Relaxed structures: AuI

In AuI, every I atom was replaced by Cl or Br. Each began in the structure of AuI, and the atoms and the lattice relaxed within its symmetry.

AuI (P42/ncm), relaxed in r2SCAN+D3(BJ) (VASP) (doubtful):
{"group": "P4_2/ncm", "origin": 2, "cell": {"a": 4.301, "c": 13.998}, "sites": [["Au", "4c", 0, 0, 0.5], ["I", "4e", 0.25, 0.25, 0.3474]]}

AuI (P42/ncm), relaxed in rev-vdW-DF2 (Quantum ESPRESSO):
{"group": "P4_2/ncm", "origin": 2, "cell": {"a": 4.277, "c": 14.131}, "sites": [["Au", "4c", 0, 0, 0.5], ["I", "4e", 0.25, 0.25, 0.346]]}

AuI (P42/ncm), relaxed in LDA (VASP):
{"group": "P4_2/ncm", "origin": 2, "cell": {"a": 4.104, "c": 13.946}, "sites": [["Au", "4c", 0, 0, 0.5], ["I", "4e", 0.25, 0.25, 0.3436]]}

AuI (P42/ncm), relaxed in optB88-vdW (CP2K):
{"group": "P4_2/ncm", "origin": 2, "cell": {"a": 4.258, "c": 14.621}, "sites": [["Au", "4c", 0, 0, 0.5], ["I", "4e", 0.25, 0.25, 0.346]]}

AuCl (P42/ncm), relaxed in r2SCAN+D3(BJ) (VASP) (doubtful):
{"group": "P4_2/ncm", "origin": 2, "cell": {"a": 4.264, "c": 10.759}, "sites": [["Au", "4c", 0, 0, 0.5], ["Cl", "4e", 0.25, 0.25, 0.3353]]}

AuCl (P42/ncm), relaxed in rev-vdW-DF2 (Quantum ESPRESSO):
{"group": "P4_2/ncm", "origin": 2, "cell": {"a": 4.246, "c": 11.04}, "sites": [["Au", "4c", 0, 0, 0.5], ["Cl", "4e", 0.25, 0.25, 0.3359]]}

AuCl (P42/ncm), relaxed in LDA (VASP):
{"group": "P4_2/ncm", "origin": 2, "cell": {"a": 4.082, "c": 10.976}, "sites": [["Au", "4c", 0, 0, 0.5], ["Cl", "4e", 0.25, 0.25, 0.3349]]}

AuCl (P42/ncm), relaxed in optB88-vdW (CP2K):
{"group": "P4_2/ncm", "origin": 2, "cell": {"a": 4.26, "c": 11.067}, "sites": [["Au", "4c", 0, 0, 0.5], ["Cl", "4e", 0.25, 0.25, 0.3338]]}

AuBr (P42/ncm), relaxed in rev-vdW-DF2 (Quantum ESPRESSO):
{"group": "P4_2/ncm", "origin": 2, "cell": {"a": 4.183, "c": 12.7}, "sites": [["Au", "4c", 0, 0, 0.5], ["Br", "4e", 0.25, 0.25, 0.3411]]}

AuBr (P42/ncm), relaxed in LDA (VASP):
{"group": "P4_2/ncm", "origin": 2, "cell": {"a": 4.037, "c": 12.494}, "sites": [["Au", "4c", 0, 0, 0.5], ["Br", "4e", 0.25, 0.25, 0.3392]]}

AuBr (P42/ncm), relaxed in optB88-vdW (CP2K):
{"group": "P4_2/ncm", "origin": 2, "cell": {"a": 4.184, "c": 12.84}, "sites": [["Au", "4c", 0, 0, 0.5], ["Br", "4e", 0.25, 0.25, 0.3398]]}
